Crystal record: CoAl6 (C2/m)

The starting structure is that of Al (Fm-3m), with 1/7 of the Al replaced by Co in one ordered arrangement.

Method
The DFT code relaxed the cell in PBE, with the DFT code's soft PAW datasets, plane waves to 420 eV, Gaussian smearing of 0.1 eV.

Computing times, on virtual CPUs of a shared Intel Xeon (Granite Rapids) server
Method | k-points | One run
PBE | 13×13×6 | 2.4 min on 2 CPUs
r2SCAN | 13×13×6 | 1.9 min on 4 CPUs
One run is the wall time to compute the 7-atom cell from scratch, at fixed geometry with those k-points, plus any analysis of its bands, orbitals and charges, which differs between methods.

The density of states is a broadened average over interpolated bands, and can be 20% or more from the value at the Fermi level itself. PBE: This metal's shear constants change too much with the k-mesh or smearing to give. The properties listed below are for a state with no moment on Co.

Structure
The crystal is monoclinic, C2/m (No. 12), with a = 11.959 Å, b = 2.788 Å, c = 6.661 Å, β = 108.0°. Its sites are Al 4i (0.3070, 0, 0.368), 4i (0.5600, 0, 0.234), 4i (0.8545, 0, 0.046); Co 2c (0, 0, 1/2).

Stability
At 0 K, PBE finds no imaginary vibration at the zone centre.

Properties
Property | PBE
Formation energy (eV/atom) | −0.121
Volume per atom (Å³) | 15.09
Bulk modulus (GPa) | 89
Density of states at E_F (states/eV per atom) | 0.44
Highest phonon at Γ (cm⁻¹) | 355

It has no band gap in PBE, and the states at the Fermi level are mainly Al p and Co d. The machine-learned potential MACE-MPA-0 has no result, as it relaxes the parent to another structure.